Relaxed structures: SrPtNiGa2

One point defect at a time was put into SrPtNiGa2: Ni vacancy; Ni-on-Ga antisite (4-fold site). The perfect cell has 30 atoms. Its lattice was held, and the atoms relaxed.

SrPtNiGa2 (P4/nmm), relaxed in r2SCAN+rVV10:
{"group": "P4/nmm", "origin": 2, "cell": {"a": 4.317, "c": 9.932}, "sites": [["Ga", "2b", 0.25, 0.75, 0.5], ["Ga", "2c", 0.25, 0.25, 0.1055], ["Ni", "2a", 0.25, 0.75, 0], ["Pt", "2c", 0.25, 0.25, 0.3639], ["Sr", "2c", 0.25, 0.25, 0.7616]]}

A neutral Ni vacancy in SrPtNiGa2 (P4/nmm), 30-atom cell, relaxed in r2SCAN:
{"group": "C222", "cell": {"a": 6.133, "b": 18.4, "c": 9.97}, "sites": [["Ga", "2c", 0, 0.5, 0.5], ["Ga", "2d", 0, 0, 0.5], ["Ga", "4h", 0, 0.1639, 0.5], ["Ga", "4h", 0, 0.3372, 0.5], ["Ga", "4k", 0.25, 0.25, 0.8871], ["Ga", "8l", 0.2417, 0.0835, 0.0966], ["Ni", "2b", 0, 0.5, 0], ["Ni", "4g", 0, 0.173, 0], ["Ni", "4g", 0, 0.3314, 0], ["Pt", "4k", 0.25, 0.25, 0.6289], ["Pt", "8l", 0.2474, 0.0815, 0.3582], ["Sr", "4k", 0.25, 0.25, 0.2423], ["Sr", "8l", 0.248, 0.4173, 0.7646]]}

A neutral Ni vacancy in SrPtNiGa2 (P4/nmm), 30-atom cell, relaxed in PBEsol:
{"group": "C222", "cell": {"a": 6.097, "b": 18.29, "c": 9.902}, "sites": [["Ga", "2c", 0, 0.5, 0.5], ["Ga", "2d", 0, 0, 0.5], ["Ga", "4h", 0, 0.1638, 0.5], ["Ga", "4h", 0, 0.3373, 0.5], ["Ga", "4k", 0.25, 0.25, 0.8867], ["Ga", "8l", 0.2372, 0.0823, 0.0955], ["Ni", "2b", 0, 0.5, 0], ["Ni", "4g", 0, 0.1732, 0], ["Ni", "4g", 0, 0.3323, 0], ["Pt", "4k", 0.25, 0.25, 0.6295], ["Pt", "8l", 0.2468, 0.0814, 0.3568], ["Sr", "4k", 0.25, 0.25, 0.2408], ["Sr", "8l", 0.2458, 0.417, 0.7645]]}

A neutral Ni vacancy in SrPtNiGa2 (P4/nmm), 30-atom cell, relaxed in r2SCAN+rVV10:
{"group": "C222", "cell": {"a": 6.105, "b": 18.315, "c": 9.932}, "sites": [["Ga", "2c", 0, 0.5, 0.5], ["Ga", "2d", 0, 0, 0.5], ["Ga", "4h", 0, 0.1637, 0.5], ["Ga", "4h", 0, 0.3374, 0.5], ["Ga", "4k", 0.25, 0.25, 0.8868], ["Ga", "8l", 0.2394, 0.0829, 0.096], ["Ni", "2b", 0, 0.5, 0], ["Ni", "4g", 0, 0.1733, 0], ["Ni", "4g", 0, 0.3319, 0], ["Pt", "4k", 0.25, 0.25, 0.6291], ["Pt", "8l", 0.2471, 0.0814, 0.3573], ["Sr", "4k", 0.25, 0.25, 0.2422], ["Sr", "8l", 0.247, 0.4172, 0.7643]]}

A neutral Ni-on-Ga antisite (4-fold site) in SrPtNiGa2 (P4/nmm), 30-atom cell, relaxed in r2SCAN:
{"group": "C222", "cell": {"a": 6.133, "b": 18.4, "c": 9.97}, "sites": [["Ga", "2c", 0, 0.5, 0.5], ["Ga", "4h", 0, 0.1624, 0.5], ["Ga", "4h", 0, 0.3346, 0.5], ["Ga", "4k", 0.25, 0.25, 0.8924], ["Ga", "8l", 0.2489, 0.4162, 0.1059], ["Ni", "2a", 0, 0, 0], ["Ni", "2b", 0, 0.5, 0], ["Ni", "2d", 0, 0, 0.5], ["Ni", "4g", 0, 0.1674, 0], ["Ni", "4g", 0, 0.3327, 0], ["Pt", "4k", 0.25, 0.25, 0.6322], ["Pt", "8l", 0.2474, 0.4171, 0.3638], ["Sr", "4k", 0.25, 0.25, 0.2414], ["Sr", "8l", 0.2479, 0.0822, 0.759]]}

A neutral Ni-on-Ga antisite (4-fold site) in SrPtNiGa2 (P4/nmm), 30-atom cell, relaxed in PBEsol:
{"group": "C222", "cell": {"a": 6.097, "b": 18.29, "c": 9.902}, "sites": [["Ga", "2c", 0, 0.5, 0.5], ["Ga", "4h", 0, 0.1622, 0.5], ["Ga", "4h", 0, 0.3348, 0.5], ["Ga", "4k", 0.25, 0.25, 0.8911], ["Ga", "8l", 0.2488, 0.416, 0.1058], ["Ni", "2a", 0, 0, 0], ["Ni", "2b", 0, 0.5, 0], ["Ni", "2d", 0, 0, 0.5], ["Ni", "4g", 0, 0.1678, 0], ["Ni", "4g", 0, 0.3322, 0], ["Pt", "4k", 0.25, 0.25, 0.6323], ["Pt", "8l", 0.2478, 0.4174, 0.3626], ["Sr", "4k", 0.25, 0.25, 0.241], ["Sr", "8l", 0.2479, 0.082, 0.7597]]}

A neutral Ni-on-Ga antisite (4-fold site) in SrPtNiGa2 (P4/nmm), 30-atom cell, relaxed in r2SCAN+rVV10:
{"group": "C222", "cell": {"a": 6.105, "b": 18.315, "c": 9.932}, "sites": [["Ga", "2c", 0, 0.5, 0.5], ["Ga", "4h", 0, 0.1623, 0.5], ["Ga", "4h", 0, 0.3347, 0.5], ["Ga", "4k", 0.25, 0.25, 0.8919], ["Ga", "8l", 0.2489, 0.4161, 0.106], ["Ni", "2a", 0, 0, 0], ["Ni", "2b", 0, 0.5, 0], ["Ni", "2d", 0, 0, 0.5], ["Ni", "4g", 0, 0.1675, 0], ["Ni", "4g", 0, 0.3325, 0], ["Pt", "4k", 0.25, 0.25, 0.6324], ["Pt", "8l", 0.2476, 0.4173, 0.3632], ["Sr", "4k", 0.25, 0.25, 0.2417], ["Sr", "8l", 0.248, 0.0822, 0.759]]}
